Relaxed structures: PtSe2

Biaxial strain was applied to PtSe2 in the (0001) plane. Positive strain is tensile. The atoms and the rest of the lattice relaxed, so that the only stress is the imposed one.

PtSe2 (P-3m1), +0.5% biaxial strain in the (0001) plane, relaxed in PBE+D3(BJ) (GPAW):
{"group": "P-3m1", "cell": {"a": 3.792, "c": 4.771}, "sites": [["Pt", "1a", 0, 0, 0], ["Se", "2d", "1/3", "2/3", 0.2661]]}
